Relaxed structures: TaNb3N4

Superlattices of TaNb3N4 and TaNb3C4 were built with (001) interfaces. Each has n planes of N and then n of C, and n was varied. Indices refer to the conventional cell of the ordered crystal (Pmm2). On the hexagonal axes of the simpler crystal in which Nb and Ta aren't told apart, (001) is of the type {10-10}. Each stands free: its atoms and lattice relaxed, so the two kinds of layer share one in-plane lattice. The two pure crystals are given unstrained, in the same structure.

TaNb3C2N2 (Pmm2), 2 + 2 superlattice, relaxed in PBE (VASP):
{"group": "Pmm2", "cell": {"a": 3.049, "b": 5.459, "c": 10.542}, "sites": [["C", "2g", 0, 0.25, 0.2532], ["C", "2h", 0.5, 0.2498, 0.9969], ["N", "2g", 0, 0.2497, 0.745], ["N", "2h", 0.5, 0.2483, 0.505], ["Nb", "1b", 0, 0.5, 0.4179], ["Nb", "1b", 0, 0.5, 0.9144], ["Nb", "1c", 0.5, 0, 0.3347], ["Nb", "1c", 0.5, 0, 0.8314], ["Nb", "1d", 0.5, 0.5, 0.168], ["Nb", "1d", 0.5, 0.5, 0.6667], ["Ta", "1a", 0, 0, 0.0824], ["Ta", "1a", 0, 0, 0.5842]]}

TaNb3C4 (Pmm2), relaxed in PBE (VASP):
{"group": "Pmm2", "cell": {"a": 3.112, "b": 5.355, "c": 5.392}, "sites": [["C", "2g", 0, 0.2504, 0.4997], ["C", "2h", 0.5, 0.2491, 0.0003], ["Nb", "1b", 0, 0.5, 0.8345], ["Nb", "1c", 0.5, 0, 0.6649], ["Nb", "1d", 0.5, 0.5, 0.3329], ["Ta", "1a", 0, 0, 0.1676]]}
